Relaxed structures: WB4

One point defect at a time was put into WB4: W vacancy; B interstitial; H interstitial. The perfect cell has 40 atoms. Its lattice was held, and the atoms relaxed.

WB4 (P63/mmc), relaxed in r2SCAN:
{"group": "P6_3/mmc", "cell": {"a": 2.95, "c": 10.954}, "sites": [["B", "4f", "1/3", "2/3", 0.0457], ["B", "4f", "1/3", "2/3", 0.6112], ["W", "2c", "1/3", "2/3", 0.25]]}

WB4 (P63/mmc), relaxed in PBEsol:
{"group": "P6_3/mmc", "cell": {"a": 2.935, "c": 10.957}, "sites": [["B", "4f", "1/3", "2/3", 0.0456], ["B", "4f", "1/3", "2/3", 0.6115], ["W", "2c", "1/3", "2/3", 0.25]]}

A neutral W vacancy in WB4 (P63/mmc), 40-atom cell, relaxed in r2SCAN:
{"group": "P-6m2", "cell": {"a": 5.901, "c": 10.954}, "sites": [["B", "2g", 0, 0, 0.2086], ["B", "2g", 0, 0, 0.3649], ["B", "2i", "2/3", "1/3", 0.1349], ["B", "2i", "2/3", "1/3", 0.2928], ["B", "6n", 0.0012, 0.5006, 0.2039], ["B", "6n", 0.1638, 0.3275, 0.14], ["B", "6n", 0.1656, 0.3312, 0.294], ["B", "6n", 0.5012, 0.0025, 0.3604], ["W", "1f", "2/3", "1/3", 0.5], ["W", "3j", 0.0067, 0.5034, 0], ["W", "3k", 0.1662, 0.3324, 0.5]]}

A neutral W vacancy in WB4 (P63/mmc), 40-atom cell, relaxed in PBEsol:
{"group": "P-6m2", "cell": {"a": 5.87, "c": 10.957}, "sites": [["B", "2g", 0, 0, 0.2093], ["B", "2g", 0, 0, 0.3652], ["B", "2i", "2/3", "1/3", 0.1351], ["B", "2i", "2/3", "1/3", 0.2929], ["B", "6n", 0.0011, 0.5006, 0.2038], ["B", "6n", 0.1629, 0.3258, 0.1392], ["B", "6n", 0.1656, 0.3312, 0.2937], ["B", "6n", 0.5011, 0.0022, 0.3605], ["W", "1f", "2/3", "1/3", 0.5], ["W", "3j", 0.0065, 0.5032, 0], ["W", "3k", 0.1666, 0.3331, 0.5]]}

A neutral B interstitial in WB4 (P63/mmc), 40-atom cell, relaxed in r2SCAN:
{"group": "P3m1", "cell": {"a": 5.901, "c": 10.954}, "sites": [["B", "1a", 0, 0, 0.6318], ["B", "1b", "1/3", "2/3", 0.1129], ["B", "1b", "1/3", "2/3", 0.3877], ["B", "1b", "1/3", "2/3", 0.5427], ["B", "1b", "1/3", "2/3", 0.9565], ["B", "1c", "2/3", "1/3", 0.0486], ["B", "1c", "2/3", "1/3", 0.452], ["B", "1c", "2/3", "1/3", 0.6111], ["B", "1c", "2/3", "1/3", 0.894], ["B", "3d", 0.1667, 0.3335, 0.0474], ["B", "3d", 0.1674, 0.3348, 0.8912], ["B", "3d", 0.1697, 0.3394, 0.4516], ["B", "3d", 0.1708, 0.3416, 0.6124], ["B", "3d", 0.3321, 0.1661, 0.3898], ["B", "3d", 0.3328, 0.1664, 0.1133], ["B", "3d", 0.3331, 0.1666, 0.9576], ["B", "3d", 0.3349, 0.1675, 0.5453], ["W", "1b", "1/3", "2/3", 0.7535], ["W", "1c", "2/3", "1/3", 0.251], ["W", "3d", 0.1664, 0.3329, 0.2498], ["W", "3d", 0.3403, 0.1702, 0.7546]]}

A neutral B interstitial in WB4 (P63/mmc), 40-atom cell, relaxed in PBEsol:
{"group": "P3m1", "cell": {"a": 5.87, "c": 10.957}, "sites": [["B", "1a", 0, 0, 0.6305], ["B", "1b", "1/3", "2/3", 0.1132], ["B", "1b", "1/3", "2/3", 0.3873], ["B", "1b", "1/3", "2/3", 0.5426], ["B", "1b", "1/3", "2/3", 0.9567], ["B", "1c", "2/3", "1/3", 0.0485], ["B", "1c", "2/3", "1/3", 0.4522], ["B", "1c", "2/3", "1/3", 0.6116], ["B", "1c", "2/3", "1/3", 0.8938], ["B", "3d", 0.1667, 0.3335, 0.0474], ["B", "3d", 0.1674, 0.3348, 0.8911], ["B", "3d", 0.1697, 0.3395, 0.4517], ["B", "3d", 0.1713, 0.3426, 0.6128], ["B", "3d", 0.3321, 0.1661, 0.3896], ["B", "3d", 0.3329, 0.1664, 0.1135], ["B", "3d", 0.3331, 0.1665, 0.9576], ["B", "3d", 0.3355, 0.1678, 0.5452], ["W", "1b", "1/3", "2/3", 0.7536], ["W", "1c", "2/3", "1/3", 0.251], ["W", "3d", 0.1664, 0.3328, 0.2498], ["W", "3d", 0.3398, 0.1699, 0.7546]]}

A neutral H interstitial in WB4 (P63/mmc), 40-atom cell, relaxed in r2SCAN:
{"group": "P3m1", "cell": {"a": 5.901, "c": 10.954}, "sites": [["B", "1b", "1/3", "2/3", 0.1104], ["B", "1b", "1/3", "2/3", 0.3874], ["B", "1b", "1/3", "2/3", 0.5446], ["B", "1b", "1/3", "2/3", 0.9532], ["B", "1c", "2/3", "1/3", 0.0458], ["B", "1c", "2/3", "1/3", 0.4528], ["B", "1c", "2/3", "1/3", 0.6102], ["B", "1c", "2/3", "1/3", 0.8887], ["B", "3d", 0.1667, 0.3334, 0.4526], ["B", "3d", 0.1667, 0.3334, 0.0454], ["B", "3d", 0.1681, 0.3361, 0.888], ["B", "3d", 0.1691, 0.3382, 0.6098], ["B", "3d", 0.3325, 0.1663, 0.9537], ["B", "3d", 0.3333, 0.1667, 0.1102], ["B", "3d", 0.3335, 0.1668, 0.388], ["B", "3d", 0.3335, 0.1668, 0.5446], ["H", "1a", 0, 0, 0.7176], ["W", "1b", "1/3", "2/3", 0.749], ["W", "1c", "2/3", "1/3", 0.2493], ["W", "3d", "1/6", "1/3", 0.2491], ["W", "3d", 0.3405, 0.1702, 0.7493]]}

A neutral H interstitial in WB4 (P63/mmc), 40-atom cell, relaxed in PBEsol:
{"group": "P3m1", "cell": {"a": 5.87, "c": 10.957}, "sites": [["B", "1b", "1/3", "2/3", 0.1109], ["B", "1b", "1/3", "2/3", 0.3877], ["B", "1b", "1/3", "2/3", 0.5448], ["B", "1b", "1/3", "2/3", 0.9537], ["B", "1c", "2/3", "1/3", 0.046], ["B", "1c", "2/3", "1/3", 0.4534], ["B", "1c", "2/3", "1/3", 0.6109], ["B", "1c", "2/3", "1/3", 0.8891], ["B", "3d", 0.1666, 0.3332, 0.4532], ["B", "3d", 0.1667, 0.3333, 0.0456], ["B", "3d", 0.1677, 0.3353, 0.8881], ["B", "3d", 0.1692, 0.3383, 0.6105], ["B", "3d", 0.3327, 0.1663, 0.9544], ["B", "3d", 0.3333, 0.1666, 0.1109], ["B", "3d", 0.3335, 0.1668, 0.3881], ["B", "3d", 0.3343, 0.1672, 0.5447], ["H", "1a", 0, 0, 0.701], ["W", "1b", "1/3", "2/3", 0.7494], ["W", "1c", "2/3", "1/3", 0.2497], ["W", "3d", 0.1667, 0.3334, 0.2494], ["W", "3d", 0.3392, 0.1696, 0.7498]]}
